Monoclinic Cu2Al2SeS3 from first principles

Cu2Al2SeS3 was modelled from CuAlSe2 (P42/m) by replacing 75% of the Se by S in an ordered pattern.

How was it computed?
Structure relaxed by r2SCAN in our DFT code. Also run on that structure: the hybrid HSE06 (VASP) and PBEsol+D3(BJ)+SOC (GPAW). Relaxed separately: PBEsol (our DFT code).

Computing times, on virtual CPUs of a shared AMD EPYC server
Method | k-points | One run
r2SCAN (our DFT code) | 5×5×5 | 73 s on 1 CPU
PBEsol (our DFT code) | 5×5×5 | 44 s on 1 CPU
PBEsol+D3(BJ)+SOC (GPAW) | 5×5×5 | not given
HSE06 (VASP) | 3×3×3 | not given
DD-r2SCANH (our DFT code) | 3×3×3 | 92 s on 1 CPU
HSE06+BSE (VASP) | 5×5×5 | not given
One run is the wall time to compute the 8-atom cell from scratch, at fixed geometry with those k-points, plus any analysis of its bands, orbitals and charges, which differs between methods. One run of DD-r2SCANH (our DFT code) leaves out the run for its permittivity. The time of a method with +BSE in its name includes its semilocal bands and screening, but not the run whose gap it borrows.

The formation energy's elemental references include the S8 molecule.

What does the calculation predict?
Property | Method and value
Band gap (eV) | r2SCAN gives 2.91, HSE06 gives 3.86, PBEsol gives 2.34, PBEsol+D3(BJ)+SOC gives 2.54
Formation energy (eV/atom) | r2SCAN gives −0.783, PBEsol gives −0.623
Volume per atom (Å³) | r2SCAN gives 24.38, PBEsol gives 23.01
Mean static permittivity | r2SCAN gives 5.5, PBEsol gives 6.5
Bulk modulus (GPa) | PBEsol gives 13
Harmonic-mean electron mass (m_e) | r2SCAN gives 0.698, PBEsol gives 0.764
Harmonic-mean hole mass (m_e) | r2SCAN gives 1.08, PBEsol gives 0.92

In r2SCAN the gap is indirect. Excitons were added by the Bethe-Salpeter equation (HSE06+BSE, in VASP), on r2SCAN bands moved rigidly to the gap of HSE06. In tests, such excitons' binding energies lay 10 to 90% above those of published calculations. The ions are held still. In a polar crystal their screening weakens the real binding, at times severalfold if it is well under 1 eV. The equation's k-mesh and limited bands can put its refractive index 5% off, or 10% near the absorption edge. HSE06's gap is often 1 to 3 eV too narrow in a wide-gap crystal, and about 1 eV in a thin film, which puts the excitons too low by as much, and an index up to 15% too high. In HSE06+BSE, the lowest direct exciton's binding energy is 0.62 eV, the lowest bright exciton's energy is 3.66 eV and the mean refractive index at 589 nm is 2.32. The binding energy counts from the smallest direct gap, and that exciton is bright.

What is known of its stability?
At 0 K, r2SCAN finds no imaginary vibration at the zone centre.

Where are the atoms?
The crystal is monoclinic (Pm). Its primitive cell in extended XYZ format, in Å:
8
Lattice="-5.7264 -0.0846 0 -0.0844 -5.7018 0 0 0 5.9752" pbc="T T T"
Al -5.71 -0.095 1.481
Al -5.71 -0.095 4.494
Cu -5.735 -2.968 0
Cu -2.924 -0.048 2.988
S -1.284 -1.159 0
S -4.455 -4.691 0
S -4.596 -1.395 2.988
Se -1.293 -4.268 2.988

Al has 3 S at 2.28 and 1 Se at 2.42 Å.